Cd2BiSbAs2O10 (P1)

This crystal was modelled from MnBiAsO5 (P-1) by replacing Mn by Cd, then replacing 50% of the Bi by Sb in an ordered pattern.

The geometry is from r2SCAN (VASP, 520 eV cutoff). Single-point runs followed with the hybrid HSE06 (VASP). Values from PBEsol (VASP) follow a separate relaxation.

Computing times, on virtual CPUs of a shared Intel Xeon server
Method | k-points | One run
r2SCAN (VASP) | 5×4×4 | 3.7 min on 6 CPUs
PBEsol (VASP) | 5×4×4 | 5.4 min on 2 CPUs
LAK (VASP) | 5×4×4 | 6.6 min on 4 CPUs
mTASK (VASP) | 5×4×4 | 4.4 min on 4 CPUs
HSE06 (VASP) | 3×3×2 | 8.2 min on 16 CPUs
One run is the wall time to compute the 16-atom cell from scratch, at fixed geometry with those k-points, plus any analysis of its bands, orbitals and charges, which differs between methods.

Spin-orbit coupling is left out of the properties listed below, though the crystal holds Bi and Sb. Optical values are for the mean permittivity over polarisations, from direct transitions, broadened by 0.1 eV or more, and lack excitons, local fields and phonons. They have a k-mesh of their own (8×6×6), which can leave them a few per cent off. For HSE06 they come from the transitions of r2SCAN, all moved by the difference between the direct gaps, which can jump by a few tenths of an eV where that gap changes its k-point or its bands. The onset of absorption is not the band gap. In tests on known crystals, it was typically 23% too low in PBEsol and 8% too low in r2SCAN, but 9% too high with the hybrid HSE06.

The crystal is triclinic, P1 (No. 1), with a = 5.485 Å, b = 6.950 Å, c = 6.971 Å, α = 108.0°, β = 98.3°, γ = 108.8°. Its sites are O (0.112, 0.373, 0.292), (0.890, 0.617, 0.701), (0.181, 0.722, 0.175), (0.808, 0.275, 0.824), (0.257, 0.044, 0.010), (0.760, 0.957, 0.000), (0.382, 0.388, 0.754), (0.619, 0.616, 0.257), (0.435, 0.794, 0.588), (0.551, 0.205, 0.412); Cd (0.331, 0.705, 0.881), (0.677, 0.301, 0.128); As (0.342, 0.626, 0.329), (0.651, 0.373, 0.670); Sb (0.094, 0.036, 0.246); Bi (0.911, 0.967, 0.735).

Band gap (eV): r2SCAN gives 3.09, HSE06 gives 3.86, PBEsol gives 2.53
Formation energy (eV/atom): r2SCAN gives −1.469, PBEsol gives −1.351
Volume per atom (Å³): r2SCAN gives 14.40, PBEsol gives 14.32
Onset of strong absorption (10 per μm), in eV: r2SCAN gives 4.22, HSE06 gives 4.95, PBEsol gives 3.55

In r2SCAN the gap is indirect.

At 0 K, the machine-learned potential MACE-MPA-0 finds no imaginary vibration in a supercell of 32 atoms.